Relaxed structures: InPO4

Shear strain was applied to InPO4 between [1-100] and [11-20]. The strain is the decrease of the right angle between them, in hundredths of a radian. Only the atoms relaxed in the strained cells.

InPO4 (P3121), relaxed in r2SCAN (VASP):
{"group": "P3_121", "cell": {"a": 4.937, "c": 11.719}, "sites": [["In", "3b", 0, 0.4391, "1/6"], ["O", "6c", 0.0457, 0.623, 0.7727], ["O", "6c", 0.0969, 0.7163, 0.3095], ["P", "3a", 0, 0.4217, "2/3"]]}

InPO4 (P3121), +1.5% shear strain between [1-100] and [11-20], relaxed in r2SCAN (VASP):
18
Lattice="4.2935 2.5002 0 -4.2565 2.4361 0 0 0 11.7191" pbc="T T T"
P 0.022 2.853 0.005
O 1.227 3.762 0.297
O -0.171 1.945 1.228
In -1.853 1.069 1.952
O 2.493 1.67 2.672
O -2.63 1.998 3.62
P 1.807 1.062 3.903
O 0.419 1.668 4.17
O -1.607 3.766 5.161
In 0.018 2.771 5.867
O 1.62 3.795 6.581
O -0.407 1.614 7.517
P 2.498 3.521 7.809
O 2.671 2.016 8.085
O -2.441 1.63 9.063
In -2.354 3.535 9.763
O 0.219 2 10.462
O -1.199 3.751 11.457

InPO4 (P3121), +1.5% shear strain between [1-100] and [11-20], relaxed in PBEsol (GPAW):
18
Lattice="4.3338 2.5237 0 -4.2964 2.459 0 0 0 11.7748" pbc="T T T"
P 0.013 2.826 0.005
O 1.23 3.749 0.303
O -0.188 1.909 1.244
In -1.903 1.09 1.958
O 2.562 1.716 2.67
O -2.601 2.037 3.637
P 1.88 1.097 3.922
O 0.474 1.71 4.195
O -1.564 3.819 5.196
In 0.027 2.765 5.895
O 1.592 3.85 6.598
O -0.449 1.658 7.553
P 2.478 3.584 7.847
O 2.654 2.062 8.13
O -2.505 1.682 9.116
In -2.359 3.586 9.808
O 0.222 1.971 10.497
O -1.224 3.734 11.51

InPO4 (P3121), +3% shear strain between [1-100] and [11-20], relaxed in r2SCAN (VASP):
18
Lattice="4.312 2.5323 0 -4.238 2.404 0 0 0 11.7191" pbc="T T T"
P 0.032 2.856 0.011
O 1.226 3.771 0.321
O -0.158 1.915 1.207
In -1.836 1.045 1.946
O 2.522 1.683 2.678
O -2.602 1.981 3.615
P 1.82 1.076 3.901
O 0.432 1.689 4.157
O -1.592 3.745 5.17
In 0.048 2.768 5.873
O 1.636 3.809 6.59
O -0.394 1.591 7.503
P 2.53 3.537 7.807
O 2.699 2.032 8.084
O -2.412 1.618 9.068
In -2.32 3.526 9.76
O 0.235 2.037 10.444
O -1.199 3.747 11.477

InPO4 (P3121), +3% shear strain between [1-100] and [11-20], relaxed in PBEsol (GPAW):
18
Lattice="4.3525 2.5561 0 -4.2777 2.4266 0 0 0 11.7748" pbc="T T T"
P 0.029 2.825 0.011
O 1.235 3.754 0.322
O -0.17 1.879 1.227
In -1.885 1.074 1.954
O 2.592 1.736 2.678
O -2.577 2.028 3.631
P 1.89 1.118 3.92
O 0.485 1.74 4.18
O -1.553 3.804 5.208
In 0.05 2.765 5.903
O 1.604 3.864 6.608
O -0.439 1.631 7.538
P 2.507 3.596 7.845
O 2.679 2.072 8.126
O -2.477 1.664 9.122
In -2.321 3.57 9.805
O 0.241 2 10.482
O -1.218 3.726 11.528

InPO4 (P3121), +4.5% shear strain between [1-100] and [11-20], relaxed in r2SCAN (VASP):
18
Lattice="4.3305 2.5643 0 -4.2194 2.372 0 0 0 11.7191" pbc="T T T"
P 0.048 2.851 0.016
O 1.233 3.77 0.339
O -0.141 1.883 1.191
In -1.819 1.026 1.943
O 2.551 1.7 2.686
O -2.577 1.97 3.61
P 1.831 1.095 3.899
O 0.445 1.715 4.144
O -1.579 3.73 5.18
In 0.074 2.769 5.88
O 1.648 3.828 6.598
O -0.387 1.573 7.492
P 2.556 3.555 7.804
O 2.723 2.048 8.077
O -2.39 1.603 9.072
In -2.279 3.514 9.755
O 0.253 2.061 10.43
O -1.191 3.735 11.495

InPO4 (P3121), +4.5% shear strain between [1-100] and [11-20], relaxed in PBEsol (GPAW):
18
Lattice="4.3712 2.5884 0 -4.2591 2.3942 0 0 0 11.7748" pbc="T T T"
P 0.044 2.823 0.016
O 1.241 3.758 0.342
O -0.153 1.849 1.21
In -1.868 1.057 1.951
O 2.622 1.756 2.686
O -2.555 2.019 3.624
P 1.9 1.139 3.917
O 0.497 1.771 4.165
O -1.544 3.787 5.219
In 0.074 2.765 5.91
O 1.618 3.877 6.617
O -0.428 1.606 7.524
P 2.536 3.609 7.842
O 2.706 2.084 8.122
O -2.451 1.646 9.126
In -2.282 3.555 9.801
O 0.261 2.028 10.468
O -1.211 3.716 11.544
